Relaxed structures: Co2AlSi2

In Co2AlSi2, one Co atom in 12 was replaced by Ga, Ge or As. All runs used one cell of 30 atoms, in which the atoms and the lattice relaxed.

Ga substituting for Co in Co2AlSi2 (P-3m1), 1 in 12, relaxed in r2SCAN:
{"group": "P31m", "cell": {"a": 6.837, "c": 9.163}, "sites": [["Al", "3c", 0, 0.6519, 0.9801], ["Al", "3c", 0, 0.6662, 0.5024], ["Co", "1a", 0, 0, 0.5797], ["Co", "2b", "1/3", "2/3", 0.0804], ["Co", "2b", "1/3", "2/3", 0.5837], ["Co", "3c", 0, 0.3176, 0.9268], ["Co", "3c", 0, 0.3336, 0.4185], ["Ga", "1a", 0, 0, 0.0814], ["Si", "1a", 0, 0, 0.3382], ["Si", "1a", 0, 0, 0.8151], ["Si", "2b", "1/3", "2/3", 0.3315], ["Si", "2b", "1/3", "2/3", 0.8251], ["Si", "3c", 0, 0.3328, 0.6746], ["Si", "3c", 0, 0.3754, 0.179]]}

Ga substituting for Co in Co2AlSi2 (P-3m1), 1 in 12, relaxed in PBEsol:
{"group": "P31m", "cell": {"a": 6.841, "c": 9.16}, "sites": [["Al", "3c", 0, 0.6521, 0.98], ["Al", "3c", 0, 0.6661, 0.5025], ["Co", "1a", 0, 0, 0.5793], ["Co", "2b", "1/3", "2/3", 0.0803], ["Co", "2b", "1/3", "2/3", 0.5834], ["Co", "3c", 0, 0.3174, 0.9267], ["Co", "3c", 0, 0.3334, 0.419], ["Ga", "1a", 0, 0, 0.0817], ["Si", "1a", 0, 0, 0.338], ["Si", "1a", 0, 0, 0.8151], ["Si", "2b", "1/3", "2/3", 0.3316], ["Si", "2b", "1/3", "2/3", 0.8252], ["Si", "3c", 0, 0.3328, 0.6746], ["Si", "3c", 0, 0.3745, 0.1789]]}

Ge substituting for Co in Co2AlSi2 (P-3m1), 1 in 12, relaxed in r2SCAN:
{"group": "P31m", "cell": {"a": 6.853, "c": 9.157}, "sites": [["Al", "3c", 0, 0.6493, 0.9786], ["Al", "3c", 0, 0.6659, 0.5024], ["Co", "1a", 0, 0, 0.5781], ["Co", "2b", "1/3", "2/3", 0.0804], ["Co", "2b", "1/3", "2/3", 0.5845], ["Co", "3c", 0, 0.313, 0.9289], ["Co", "3c", 0, 0.3329, 0.4179], ["Ge", "1a", 0, 0, 0.0791], ["Si", "1a", 0, 0, 0.338], ["Si", "1a", 0, 0, 0.8113], ["Si", "2b", "1/3", "2/3", 0.3326], ["Si", "2b", "1/3", "2/3", 0.8253], ["Si", "3c", 0, 0.3325, 0.6744], ["Si", "3c", 0, 0.3838, 0.1804]]}

Ge substituting for Co in Co2AlSi2 (P-3m1), 1 in 12, relaxed in PBEsol:
{"group": "P31m", "cell": {"a": 6.856, "c": 9.156}, "sites": [["Al", "3c", 0, 0.6494, 0.9784], ["Al", "3c", 0, 0.6658, 0.5026], ["Co", "1a", 0, 0, 0.5778], ["Co", "2b", "1/3", "2/3", 0.0803], ["Co", "2b", "1/3", "2/3", 0.5841], ["Co", "3c", 0, 0.3129, 0.9286], ["Co", "3c", 0, 0.3327, 0.4184], ["Ge", "1a", 0, 0, 0.0797], ["Si", "1a", 0, 0, 0.3381], ["Si", "1a", 0, 0, 0.8115], ["Si", "2b", "1/3", "2/3", 0.3326], ["Si", "2b", "1/3", "2/3", 0.8254], ["Si", "3c", 0, 0.3325, 0.6745], ["Si", "3c", 0, 0.3823, 0.1802]]}

As substituting for Co in Co2AlSi2 (P-3m1), 1 in 12, relaxed in r2SCAN:
{"group": "P31m", "cell": {"a": 6.861, "c": 9.173}, "sites": [["Al", "3c", 0, 0.6482, 0.9773], ["Al", "3c", 0, 0.6658, 0.5027], ["As", "1a", 0, 0, 0.0792], ["Co", "1a", 0, 0, 0.577], ["Co", "2b", "1/3", "2/3", 0.0807], ["Co", "2b", "1/3", "2/3", 0.5851], ["Co", "3c", 0, 0.3106, 0.9289], ["Co", "3c", 0, 0.3325, 0.4172], ["Si", "1a", 0, 0, 0.3391], ["Si", "1a", 0, 0, 0.8082], ["Si", "2b", "1/3", "2/3", 0.3339], ["Si", "2b", "1/3", "2/3", 0.8254], ["Si", "3c", 0, 0.3323, 0.674], ["Si", "3c", 0, 0.3925, 0.1819]]}

As substituting for Co in Co2AlSi2 (P-3m1), 1 in 12, relaxed in PBEsol:
{"group": "P31m", "cell": {"a": 6.863, "c": 9.169}, "sites": [["Al", "3c", 0, 0.6485, 0.9771], ["Al", "3c", 0, 0.6656, 0.503], ["As", "1a", 0, 0, 0.08], ["Co", "1a", 0, 0, 0.577], ["Co", "2b", "1/3", "2/3", 0.0803], ["Co", "2b", "1/3", "2/3", 0.5846], ["Co", "3c", 0, 0.3109, 0.9287], ["Co", "3c", 0, 0.3323, 0.4178], ["Si", "1a", 0, 0, 0.3391], ["Si", "1a", 0, 0, 0.8089], ["Si", "2b", "1/3", "2/3", 0.3337], ["Si", "2b", "1/3", "2/3", 0.8254], ["Si", "3c", 0, 0.3324, 0.6743], ["Si", "3c", 0, 0.39, 0.1814]]}
